Crystal record: VCrNi10 (C2/m)

VCrNi10 was modelled from CrNi5 (Cmmm) by replacing 50% of the Cr by V in an ordered pattern.

We optimised the atoms and lattice with plane-wave PBEsol in our DFT code, keeping the symmetry. For comparison we relaxed it with the machine-learned potential PET-OMat-S.

Computing times, on virtual CPUs of a shared AMD EPYC server
Method | k-points | One run
PBEsol (our DFT code) | 7×7×6 | 1.9 min on 2 CPUs
r2SCAN (our DFT code) | 7×7×6 | 2 min on 2 CPUs
PET-OMat-S | n/a | under 1 s on 1 CPU
PBEsol+DMFT (w2dynamics) | 8×8×6 | not given
One run is the wall time to compute the 12-atom cell from scratch, at fixed geometry with those k-points, plus any analysis of its bands, orbitals and charges, which differs between methods. DMFT's k-points and times are for primitive cells, which can have fewer atoms, and one run covers its bands and all the iterations of its loop.

The density of states is a broadened average over interpolated bands, and can be 20% or more from the value at the Fermi level itself. Bulk VCrNi10 was computed with parallel spins. At its relaxed geometry under PBEsol, one antiparallel start ends within 15 meV per magnetic atom, so the true order is left open.

Formation energy (eV/atom): PBEsol gives −0.095, PET-OMat-S gives −0.090
Spin moment per atom (μB): PBEsol gives 0.13
Volume per atom (Å³): PBEsol gives 10.54, PET-OMat-S gives 10.94
Bulk modulus (GPa): PBEsol gives 235, PET-OMat-S gives 199
Density of states within 0.4 eV of E_F (states/eV per atom): PBEsol gives 1.31
Shear modulus (GPa): PBEsol gives 108, PET-OMat-S gives 97

It has no band gap in PBEsol, and the states at the Fermi level are mainly Ni d. Local-orbital LDA in the program CP2K has no result, as it failed a test of convergence. The hybrid HSE06 in our DFT code has no result, as its electronic state failed the program's own checks. Dynamical mean-field theory (PBEsol+DMFT in w2dynamics; U = 4.5 eV and J = 0.7 eV on Cr d; U = 8.5 eV and J = 0.93 eV on Ni d; U = 4.9 eV and J = 0.64 eV on V d) describes the paramagnet at 600 K. Such results depend on U and J. The paramagnet is a metal whose quasiparticles are damped, so its mass enhancement is rough. It has a mass enhancement of 1.9 and unscreened d moments of up to 1.5 μB.

At 0 K, PBEsol finds no imaginary vibration at the zone centre.

The crystal is monoclinic (C2/m). Its primitive cell in POSCAR format:
VCrNi10
1.0
3.4798 -0.0005 3.5007
-3.4798 0.0005 3.5007
1.7406 -5.1933 0
V Cr Ni
1 1 10
Direct
0 0 0
0.5 0.5 0
0.5 0 0
0 0.5 0
0.1688 0.8312 0.3274
0.6683 0.3317 0.3246
0.3317 0.6683 0.6754
0.8312 0.1688 0.6726
0.3341 0.1678 0.6673
0.8322 0.6659 0.6673
0.6659 0.8322 0.3327
0.1678 0.3341 0.3327